Relaxed structures: ScSe

One point defect at a time was put into ScSe: Sc vacancy; Se vacancy (site 1 of 2); Se vacancy (site 2 of 2). The perfect cell has 32 atoms. Its lattice was held, and the atoms relaxed.

ScSe (P63/mmc), relaxed in r2SCAN (our DFT code):
{"group": "P6_3/mmc", "cell": {"a": 3.821, "c": 12.896}, "sites": [["Sc", "4f", "1/3", "2/3", 0.6174], ["Se", "2a", 0, 0, 0], ["Se", "2c", "1/3", "2/3", 0.25]]}

ScSe (P63/mmc), relaxed in SG4 (VASP):
{"group": "P6_3/mmc", "cell": {"a": 3.756, "c": 12.858}, "sites": [["Sc", "4f", "1/3", "2/3", 0.6172], ["Se", "2a", 0, 0, 0], ["Se", "2c", "1/3", "2/3", 0.25]]}

A neutral Sc vacancy in ScSe (P63/mmc), 32-atom cell, relaxed in r2SCAN (our DFT code):
{"group": "P3m1", "cell": {"a": 7.642, "c": 12.896}, "sites": [["Sc", "1a", 0, 0, 0.8733], ["Sc", "1c", "2/3", "1/3", 0.118], ["Sc", "1c", "2/3", "1/3", 0.3824], ["Sc", "3d", 0.0006, 0.5003, 0.6178], ["Sc", "3d", 0.0091, 0.5045, 0.8805], ["Sc", "3d", 0.1653, 0.3307, 0.1184], ["Sc", "3d", 0.1667, 0.3334, 0.383], ["Se", "1a", 0, 0, 0.2507], ["Se", "1b", "1/3", "2/3", 0.0036], ["Se", "1b", "1/3", "2/3", 0.5002], ["Se", "1c", "2/3", "1/3", 0.7507], ["Se", "3d", 0.1686, 0.3372, 0.7504], ["Se", "3d", 0.3279, 0.1639, 0.5033], ["Se", "3d", 0.3323, 0.1661, 0.9975], ["Se", "3d", 0.5004, 0.0009, 0.2506]]}

A neutral Sc vacancy in ScSe (P63/mmc), 32-atom cell, relaxed in PBEsol (our DFT code):
{"group": "P3m1", "cell": {"a": 7.528, "c": 12.819}, "sites": [["Sc", "1a", 0, 0, 0.8747], ["Sc", "1c", "2/3", "1/3", 0.1174], ["Sc", "1c", "2/3", "1/3", 0.385], ["Sc", "3d", 0.0091, 0.5046, 0.8802], ["Sc", "3d", 0.1651, 0.3302, 0.1178], ["Sc", "3d", 0.1667, 0.3334, 0.3829], ["Sc", "3d", 0.5003, 0.0005, 0.6173], ["Se", "1a", 0, 0, 0.2506], ["Se", "1b", "1/3", "2/3", 0.0033], ["Se", "1b", "1/3", "2/3", 0.5003], ["Se", "1c", "2/3", "1/3", 0.7507], ["Se", "3d", 0.1676, 0.3351, 0.7493], ["Se", "3d", 0.323, 0.1615, 0.5048], ["Se", "3d", 0.3329, 0.1664, 0.9972], ["Se", "3d", 0.5009, 0.0018, 0.2508]]}

A neutral Sc vacancy in ScSe (P63/mmc), 32-atom cell, relaxed in SG4 (VASP):
{"group": "P3m1", "cell": {"a": 7.512, "c": 12.858}, "sites": [["Sc", "1a", 0, 0, 0.8751], ["Sc", "1c", "2/3", "1/3", 0.1174], ["Sc", "1c", "2/3", "1/3", 0.3858], ["Sc", "3d", 0.0094, 0.5047, 0.88], ["Sc", "3d", 0.165, 0.3301, 0.1178], ["Sc", "3d", 0.1668, 0.3336, 0.3828], ["Sc", "3d", 0.5004, 0.0008, 0.6172], ["Se", "1a", 0, 0, 0.2506], ["Se", "1b", "1/3", "2/3", 0.0033], ["Se", "1b", "1/3", "2/3", 0.5003], ["Se", "1c", "2/3", "1/3", 0.7507], ["Se", "3d", 0.1671, 0.3343, 0.7488], ["Se", "3d", 0.3212, 0.1606, 0.5054], ["Se", "3d", 0.3331, 0.1665, 0.997], ["Se", "3d", 0.501, 0.0021, 0.2509]]}

A neutral Se vacancy (site 1 of 2) in ScSe (P63/mmc), 32-atom cell, relaxed in r2SCAN (our DFT code):
{"group": "P-3m1", "cell": {"a": 7.642, "c": 12.896}, "sites": [["Sc", "2d", "1/3", "2/3", 0.1171], ["Sc", "2d", "1/3", "2/3", 0.3829], ["Sc", "6i", 0.1626, 0.3252, 0.8843], ["Sc", "6i", 0.1683, 0.3366, 0.6192], ["Se", "1b", 0, 0, 0.5], ["Se", "2d", "1/3", "2/3", 0.756], ["Se", "3e", 0, 0.5, 0], ["Se", "3f", 0, 0.5, 0.5], ["Se", "6i", 0.1658, 0.3317, 0.2492]]}

A neutral Se vacancy (site 1 of 2) in ScSe (P63/mmc), 32-atom cell, relaxed in PBEsol (our DFT code):
{"group": "P-3m1", "cell": {"a": 7.528, "c": 12.819}, "sites": [["Sc", "2d", "1/3", "2/3", 0.1169], ["Sc", "2d", "1/3", "2/3", 0.3828], ["Sc", "6i", 0.1641, 0.3283, 0.8838], ["Sc", "6i", 0.1678, 0.3356, 0.6187], ["Se", "1b", 0, 0, 0.5], ["Se", "2d", "1/3", "2/3", 0.7557], ["Se", "3e", 0, 0.5, 0], ["Se", "3f", 0, 0.5, 0.5], ["Se", "6i", 0.1658, 0.3316, 0.249]]}

A neutral Se vacancy (site 1 of 2) in ScSe (P63/mmc), 32-atom cell, relaxed in SG4 (VASP):
{"group": "P-3m1", "cell": {"a": 7.512, "c": 12.858}, "sites": [["Sc", "2d", "1/3", "2/3", 0.117], ["Sc", "2d", "1/3", "2/3", 0.3829], ["Sc", "6i", 0.1638, 0.3276, 0.884], ["Sc", "6i", 0.1679, 0.3358, 0.6188], ["Se", "1b", 0, 0, 0.5], ["Se", "2d", "1/3", "2/3", 0.756], ["Se", "3e", 0, 0.5, 0], ["Se", "3f", 0, 0.5, 0.5], ["Se", "6i", 0.1659, 0.3318, 0.2491]]}

A neutral Se vacancy (site 2 of 2) in ScSe (P63/mmc), 32-atom cell, relaxed in r2SCAN (our DFT code):
{"group": "P-6m2", "cell": {"a": 7.642, "c": 12.896}, "sites": [["Sc", "2h", "1/3", "2/3", 0.1325], ["Sc", "2i", "2/3", "1/3", 0.3671], ["Sc", "6n", 0.1668, 0.3336, 0.3672], ["Sc", "6n", 0.3262, 0.1631, 0.1317], ["Se", "1d", "1/3", "2/3", 0.5], ["Se", "2g", 0, 0, 0.2503], ["Se", "3j", 0.1668, 0.3335, 0], ["Se", "3k", 0.3343, 0.1672, 0.5], ["Se", "6n", 0.5007, 0.0015, 0.2477]]}

A neutral Se vacancy (site 2 of 2) in ScSe (P63/mmc), 32-atom cell, relaxed in PBEsol (our DFT code):
{"group": "P-6m2", "cell": {"a": 7.528, "c": 12.819}, "sites": [["Sc", "2g", 0, 0, 0.367], ["Sc", "2i", "2/3", "1/3", 0.1329], ["Sc", "6n", 0.1708, 0.3415, 0.1322], ["Sc", "6n", 0.5003, 0.0006, 0.3671], ["Se", "1f", "2/3", "1/3", 0.5], ["Se", "2h", "1/3", "2/3", 0.2509], ["Se", "3j", 0.5002, 0.0003, 0], ["Se", "3k", 0.1663, 0.3325, 0.5], ["Se", "6n", 0.3315, 0.1658, 0.2477]]}

A neutral Se vacancy (site 2 of 2) in ScSe (P63/mmc), 32-atom cell, relaxed in SG4 (VASP):
{"group": "P-6m2", "cell": {"a": 7.512, "c": 12.858}, "sites": [["Sc", "2g", 0, 0, 0.3671], ["Sc", "2i", "2/3", "1/3", 0.1329], ["Sc", "6n", 0.1702, 0.3404, 0.132], ["Sc", "6n", 0.5002, 0.0004, 0.3671], ["Se", "1f", "2/3", "1/3", 0.5], ["Se", "2h", "1/3", "2/3", 0.2504], ["Se", "3j", 0.5002, 0.0005, 0], ["Se", "3k", 0.1663, 0.3326, 0.5], ["Se", "6n", 0.3317, 0.1658, 0.2479]]}
